La2Al4Sn3Si (Amm2)

This crystal was derived from LaAl2Si2 (I4/mmm) by replacing 75% of the Si by Sn in an ordered pattern.

How was it computed?
PBEsol: plane-wave DFT (our DFT code), gave the structure
HSE06: hybrid DFT (our DFT code), relaxed for itself
HSE12s+SOC: hybrid DFT (our DFT code), relaxed for itself
PET-OMat-S: machine-learned potential, relaxed for itself

Computing times, on virtual CPUs of a shared AMD EPYC server
Method | k-points | One run
PBEsol (our DFT code) | 6×5×6 | 53 s on 1 CPU
r2SCAN (our DFT code) | 6×5×6 | 53 s on 1 CPU
mBEEF (VASP) | 6×5×6 | not given
HSE06 (our DFT code) | 6×5×6 | 80 s on 6 CPUs
HSE12s+SOC (our DFT code) | 6×5×6 | 4.5 min on 16 CPUs
PET-OMat-S | n/a | under 1 s on 1 CPU
One run is the wall time to compute the 10-atom cell from scratch, at fixed geometry with those k-points, plus any analysis of its bands, orbitals and charges, which differs between methods.

A machine-learned potential finds that this structure, once disturbed, distorts and gains at least 13 meV per atom. HSE06 tends to make a metal's bands too wide and its moments too large, so a GGA is often nearer to measurement. HSE12s+SOC tends to make a metal's bands too wide and its moments too large, so a GGA is often nearer to measurement. HSE12s is a refit of the screened hybrid HSE06, with more exact exchange of half the range. The density of states is a broadened average over interpolated bands, and can be 20% or more from the value at the Fermi level itself.

Where are the atoms?
data_La2Al4Sn3Si
_symmetry_space_group_name_H-M 'Amm2'
_symmetry_Int_Tables_number 38
_cell_length_a 6.152
_cell_length_b 6.244
_cell_length_c 12.003
_cell_angle_alpha 90
_cell_angle_beta 90
_cell_angle_gamma 90
loop_
_atom_site_label
_atom_site_fract_x
_atom_site_fract_y
_atom_site_fract_z
Al1 0.2235 0.275 0.2422
Sn1 0.5 0 0.8836
Sn2 0 0 0.3869
Si1 0 0 0.606
Sn3 0.5 0 0.1327
La1 0 0 0.0077
La2 0.5 0 0.5144

What does the calculation predict?
Property | PBEsol | HSE06 | HSE12s+SOC | PET-OMat-S
Formation energy (eV/atom) | −0.289 | −0.280 | n/a | −0.274
Volume per atom (Å³) | 23.05 | 23.57 | 23.58 | 24.02
Density of states within 0.4 eV of E_F (states/eV per atom) | 0.60 | 0.48 | 0.50 | n/a

It has no band gap in PBEsol. It has none in HSE06 or HSE12s+SOC either.

What is known of its stability?
At 0 K, PBEsol finds almost no stiffness against one strain.